Triclinic Au2InAlSSe3 from first principles

Au2InAlSSe3 was built from Cu2InAlSSe3 (P1) by replacing Cu by Au.

Structure relaxed by HSE06 in the program VASP. Relaxed separately: r2SCAN (VASP) and the machine-learned potential PET-OMAD-S.

Computing times, on virtual CPUs of a shared Intel Xeon server
Method | k-points | One run
HSE06 (VASP) | 2×2×2 | not given
r2SCAN (VASP) | 5×5×4 | not given
SCAN (GPAW) | 5×5×4 | 6.9 min on 8 CPUs
TASK (VASP) | 5×5×4 | not given
PBE0 (VASP) | 3×3×3 | not given
PET-OMAD-S | n/a | under 1 s on 1 CPU
One run is the wall time to compute the 8-atom cell from scratch, at fixed geometry with those k-points, plus any analysis of its bands, orbitals and charges, which differs between methods. Semilocal runs correct the energies, forces and stresses of HSE06 (VASP) for a coarse k-mesh, and a single run's time leaves them out.

An atom moved by 1.2 Å as the cell relaxed, so its bonds may not be those that it was built with. The cell's proportions changed by 33% as it relaxed. The formation energy's elemental references include the S8 molecule. Optical values are for the mean permittivity over polarisations, from direct transitions, broadened by 0.1 eV or more, and lack excitons, local fields and phonons. They have a k-mesh of their own (8×8×6), which can leave them a few per cent off. For HSE06 they come from its own bands, often on a coarser mesh. The onset of absorption is not the band gap. In tests on known crystals, it was typically 23% too low in PBEsol and 8% too low in r2SCAN, but 9% too high with the hybrid HSE06. In tests on transparent crystals, the index at 589 nm was typically 11% too high in PBEsol and 6% too high in r2SCAN, and 3 or 4% off with the hybrid HSE06. The HSE06 k-mesh is coarse, which can put its gap about 0.1 eV off.

Property | Method and value
Band gap (eV) | HSE06 gives 2.48, r2SCAN gives 1.83
Formation energy (eV/atom) | HSE06 gives −0.565, r2SCAN gives −0.572, PET-OMAD-S gives −0.407
Volume per atom (Å³) | HSE06 gives 26.24, r2SCAN gives 25.55, PET-OMAD-S gives 24.09
Onset of strong absorption (10 per μm), in eV | HSE06 gives 3.44, r2SCAN gives 2.81
Reflectance at 589 nm (%) | HSE06 gives 20.3, r2SCAN gives 25.8

In HSE06 the gap is indirect; the valence edge is mainly Au d and Au s. PBEsol in the program GPAW disagrees on the reflectance at 589 nm, giving 35.1%. PBE0 typically makes a semiconductor's gap 0.5 eV too wide. The hybrid PBE0 in the program VASP disagrees on the band gap, giving 3.12 eV.

At 0 K, PET-OMAD-S finds no imaginary vibration in a supercell of 64 atoms.

Triclinic, P1 (No. 1), with a = 6.407 Å, b = 6.440 Å, c = 6.775 Å, α = 117.3°, β = 117.7°, γ = 91.4°
Al (0.483, 0.458, 0.012)
S (0.541, 0.124, 0.738)
Au (0.963, 0.194, 0.987), (0.949, 0.191, 0.507)
Se (0.859, 0.760, 0.203), (0.414, 0.366, 0.288), (0.167, 0.627, 0.826)
In (0.258, 0.713, 0.529)